Monoclinic ZrPtGe4 from first principles

The starting structure is that of PtGe2 (Pnnm), with half of the Pt replaced by Zr in one ordered arrangement.

How was it computed?
PBEsol: plane-wave DFT (VASP), gave the structure
PET-OMat-S: machine-learned potential, relaxed for itself
r2SCAN: meta-GGA DFT (GPAW), relaxed for itself

Computing times, on virtual CPUs of a shared Intel Xeon server
Method | k-points | One run
PBEsol (VASP) | 6×13×8 | not given
OFR2 (VASP) | 6×13×8 | not given
r2SCAN (GPAW) | 6×13×8 | 3.4 min on 8 CPUs
RPA@r2SCAN (VASP) | n/a | not given
PET-OMat-S | n/a | under 1 s on 1 CPU
One run is the wall time to compute the 6-atom cell from scratch, at fixed geometry with those k-points, plus any analysis of its bands, orbitals and charges, which differs between methods. The RPA's time for a cell covers about twenty starts of its program, on the primitive cell and several k-meshes, which count as one run.

A machine-learned potential finds that this structure, once disturbed, distorts and gains at least 226 meV per atom. The density of states is a broadened average over interpolated bands, and can be 20% or more from the value at the Fermi level itself.

Where are the atoms?
The crystal is monoclinic (P2/m). Its primitive cell in POSCAR format:
ZrPtGe4
1.0
7.1409 0 0.0038
0 3.0288 0
0.0052 0 5.0108
Ge Zr Pt
4 1 1
Direct
0.8259 0 0.4839
0.1741 0 0.5161
0.297 0.5 0.0068
0.703 0.5 0.9932
0.5 0.5 0.5
0 0 0

What is known of its stability?
At 0 K, PET-OMat-S finds it unstable, with imaginary vibration at the zone centre (down to 36i cm⁻¹). The RPA's numerical error is about 5 meV per atom in a crystal with a clear gap and 15 in one without, or at times three times that, so it doesn't resolve smaller differences. In RPA@r2SCAN (VASP), at the PBEsol geometry and so with some strain energy, this crystal's formation energy from the elements is −0.040 eV/atom.

What does the calculation predict?
Property | PBEsol | PET-OMat-S | r2SCAN
Formation energy (eV/atom) | −0.172 | −0.133 | −0.075
Volume per atom (Å³) | 18.06 | 18.93 | 19.09
Density of states at E_F (states/eV per atom) | 0.53 | n/a | 0.47

It has no band gap in PBEsol, and the states at the Fermi level are mainly Ge p and Zr d.